Crystal record: Ru2Co5Ge2Si2 (P3m1)

This crystal was built from Ru2Ni5Ge2Si2 (P3m1; itself made from Ni7Ge4 by substitution) by replacing Ni by Co.

Method
We optimised the atoms and lattice with plane-wave PBEsol in VASP, keeping the symmetry. For comparison we relaxed it with the machine-learned potential MACE-MPA-0.

Computing times, on virtual CPUs of a shared Intel Xeon server
Method | k-points | One run
PBEsol (VASP) | 10×10×3 | 4.8 min on 4 CPUs
MACE-MPA-0 | n/a | under 1 s on 1 CPU
One run is the wall time to compute the 11-atom cell from scratch, at fixed geometry with those k-points, plus any analysis of its bands, orbitals and charges, which differs between methods.

The spins were started parallel, and another order may lie lower.

Structure
The crystal is trigonal (P3m1). Its primitive cell in JSON:
{"lattice_angstrom": [[3.9318, 0.0, 0.0], [-1.9659, 3.405, 0.0], [0.0, 0.0, 10.1299]], "species": ["Si", "Si", "Co", "Co", "Co", "Co", "Co", "Ge", "Ge", "Ru", "Ru"], "fractional": [[0.6667, 0.3333, 0.2788], [0.3333, 0.6667, 0.9781], [0.0, 0.0, 0.8805], [0.0, 0.0, 0.1036], [0.0, 0.0, 0.6345], [0.6667, 0.3333, 0.5165], [0.3333, 0.6667, 0.7606], [0.6667, 0.3333, 0.7571], [0.3333, 0.6667, 0.5126], [0.0, 0.0, 0.3727], [0.3333, 0.6667, 0.2049]]}

Properties
Property | Method and value
Formation energy (eV/atom) | PBEsol gives −0.225, MACE-MPA-0 gives −0.183
Spin moment per atom (μB) | PBEsol gives 0.19
Volume per atom (Å³) | PBEsol gives 12.33, MACE-MPA-0 gives 12.83
Bulk modulus (GPa) | MACE-MPA-0 gives 186

It has no band gap in PBEsol, and the states at the Fermi level are mainly Co d.

Stability
At 0 K, MACE-MPA-0 finds no imaginary vibration in a supercell of 44 atoms.